Relaxed structures: SiC

Films of SiC with (11-20) faces were cut to different thicknesses. Hydrogen caps every broken bond. The in-plane lattice was held at the bulk's, and all atoms relaxed.

The (11-20) surface of SiC (P63mc), 4.6 Å film, hydrogen-capped, relaxed in r2SCAN (VASP):
20
Lattice="5.047 0 0 0 5.3252 0 0 0 18.4836" pbc="T T F"
H 2.711 1.577 6.487
H 0.188 3.749 6.487
H 0.339 1.376 6.837
H 2.863 3.949 6.837
Si 3.161 0.88 7.723
C 5.031 0.867 7.742
Si 0.638 4.445 7.723
C 2.508 4.458 7.742
Si 0.632 1.787 9.242
C 2.516 1.779 9.242
Si 3.155 3.538 9.242
C 5.039 3.546 9.242
C 5.031 0.867 10.742
C 2.508 4.458 10.742
Si 3.161 0.88 10.76
Si 0.638 4.445 10.76
H 0.339 1.376 11.647
H 2.863 3.949 11.647
H 2.711 1.577 11.997
H 0.188 3.749 11.997

The (11-20) surface of SiC (P63mc), 6.2 Å film, hydrogen-capped, relaxed in r2SCAN (VASP):
24
Lattice="5.047 0 0 0 5.3252 0 0 0 20.0251" pbc="T T F"
H 2.715 1.572 6.482
H 0.191 3.753 6.482
H 0.343 1.38 6.846
H 2.867 3.945 6.846
Si 3.161 0.881 7.724
C 5.03 0.866 7.746
Si 0.637 4.444 7.724
C 2.507 4.459 7.746
Si 0.627 1.781 9.248
C 2.517 1.777 9.242
Si 3.15 3.544 9.248
C 5.041 3.548 9.242
Si 3.15 0.881 10.777
C 5.041 0.886 10.783
Si 0.627 4.444 10.777
C 2.517 4.44 10.783
Si 0.637 1.782 12.301
C 2.507 1.797 12.279
Si 3.161 3.543 12.301
C 5.03 3.529 12.279
H 2.867 1.282 13.179
H 0.343 4.043 13.179
H 0.191 1.09 13.543
H 2.715 4.235 13.543

The (11-20) surface of SiC (P63mc), 7.7 Å film, hydrogen-capped, relaxed in r2SCAN (VASP):
28
Lattice="5.047 0 0 0 5.3252 0 0 0 21.5665" pbc="T T F"
H 2.715 1.575 6.488
H 0.191 3.75 6.488
H 0.344 1.379 6.845
H 2.867 3.946 6.845
Si 3.163 0.88 7.727
C 5.032 0.866 7.746
Si 0.639 4.445 7.727
C 2.509 4.459 7.746
Si 0.628 1.78 9.25
C 2.518 1.778 9.246
Si 3.151 3.545 9.25
C 5.041 3.548 9.246
Si 3.147 0.887 10.783
C 5.044 0.889 10.783
Si 0.623 4.439 10.783
C 2.521 4.437 10.783
Si 0.628 1.78 12.317
C 2.518 1.778 12.321
Si 3.151 3.545 12.317
C 5.041 3.548 12.321
Si 3.163 0.88 13.839
C 5.032 0.866 13.82
Si 0.639 4.445 13.839
C 2.509 4.459 13.82
H 0.344 1.379 14.722
H 2.867 3.946 14.722
H 2.715 1.575 15.078
H 0.191 3.75 15.078

The (11-20) surface of SiC (P63mc), 9.2 Å film, hydrogen-capped, relaxed in r2SCAN (VASP):
32
Lattice="5.047 0 0 0 5.3252 0 0 0 23.1079" pbc="T T F"
H 2.717 1.573 6.488
H 0.193 3.752 6.488
H 0.345 1.38 6.848
H 2.869 3.945 6.848
Si 3.164 0.88 7.728
C 5.033 0.866 7.749
Si 0.64 4.445 7.728
C 2.51 4.459 7.749
C 2.519 1.777 9.246
C 5.042 3.548 9.246
Si 0.629 1.781 9.252
Si 3.152 3.544 9.252
Si 3.146 0.888 10.785
C 5.043 0.888 10.786
Si 0.623 4.437 10.785
C 2.52 4.437 10.786
Si 0.623 1.775 12.323
C 2.52 1.775 12.322
Si 3.146 3.55 12.323
C 5.043 3.55 12.322
Si 3.152 0.882 13.856
C 5.042 0.885 13.862
Si 0.629 4.443 13.856
C 2.519 4.44 13.862
Si 0.64 1.782 15.379
C 2.51 1.796 15.359
Si 3.164 3.543 15.379
C 5.033 3.529 15.359
H 2.869 1.283 16.26
H 0.345 4.043 16.26
H 0.193 1.089 16.62
H 2.717 4.236 16.62
